Relaxed structures: Zr3Ga2

In Zr3Ga2, one Ga atom in 12 was replaced by Si, Ge or Cd. All runs used one cell of 30 atoms, in which the atoms and the lattice relaxed.

Si substituting for Ga in Zr3Ga2 (P4/mbm), 1 in 12, relaxed in PBEsol (GPAW):
{"group": "Amm2", "cell": {"a": 10.956, "b": 10.265, "c": 10.28}, "sites": [["Ga", "2a", 0, 0, 0.1239], ["Ga", "4c", 0.334, 0, 0.1234], ["Ga", "4c", 0.3361, 0, 0.876], ["Ga", "4d", 0, 0.1237, 0.4999], ["Ga", "8f", 0.3306, 0.1237, 0.5007], ["Si", "2a", 0, 0, 0.878], ["Zr", "2b", 0.5, 0, 0.3252], ["Zr", "2b", 0.5, 0, 0.6741], ["Zr", "4c", 0.1641, 0, 0.6805], ["Zr", "4c", 0.1664, 0, 0.3225], ["Zr", "4d", 0, 0.2477, 0.7512], ["Zr", "4e", 0.5, 0.1784, 0.0002], ["Zr", "8f", 0.165, 0.1736, 0.9971], ["Zr", "8f", 0.3334, 0.2497, 0.2501]]}

Ge substituting for Ga in Zr3Ga2 (P4/mbm), 1 in 12, relaxed in PBEsol (GPAW):
{"group": "Amm2", "cell": {"a": 10.972, "b": 10.272, "c": 10.288}, "sites": [["Ga", "2a", 0, 0, 0.1259], ["Ga", "4c", 0.3338, 0, 0.1235], ["Ga", "4c", 0.3352, 0, 0.8762], ["Ga", "4d", 0, 0.1238, 0.4999], ["Ga", "8f", 0.3319, 0.1238, 0.5003], ["Ge", "2a", 0, 0, 0.8764], ["Zr", "2b", 0.5, 0, 0.3245], ["Zr", "2b", 0.5, 0, 0.675], ["Zr", "4c", 0.1659, 0, 0.6783], ["Zr", "4c", 0.1668, 0, 0.3232], ["Zr", "4d", 0, 0.2494, 0.7501], ["Zr", "4e", 0.5, 0.1775, 0.0001], ["Zr", "8f", 0.1657, 0.1748, 0.9986], ["Zr", "8f", 0.3333, 0.25, 0.2502]]}

Cd substituting for Ga in Zr3Ga2 (P4/mbm), 1 in 12, relaxed in PBEsol (GPAW):
{"group": "Amm2", "cell": {"a": 10.94, "b": 10.356, "c": 10.37}, "sites": [["Cd", "2a", 0, 0, 0.8759], ["Ga", "2a", 0, 0, 0.1273], ["Ga", "4c", 0.3276, 0, 0.8771], ["Ga", "4c", 0.3318, 0, 0.1237], ["Ga", "4d", 0, 0.1227, 0.4983], ["Ga", "8f", 0.34, 0.1236, 0.4985], ["Zr", "2b", 0.5, 0, 0.319], ["Zr", "2b", 0.5, 0, 0.6825], ["Zr", "4c", 0.1687, 0, 0.3263], ["Zr", "4c", 0.1722, 0, 0.6667], ["Zr", "4d", 0, 0.247, 0.2468], ["Zr", "4e", 0.5, 0.1717, 0.9991], ["Zr", "8f", 0.1696, 0.1827, 0.0062], ["Zr", "8f", 0.3317, 0.2491, 0.7502]]}
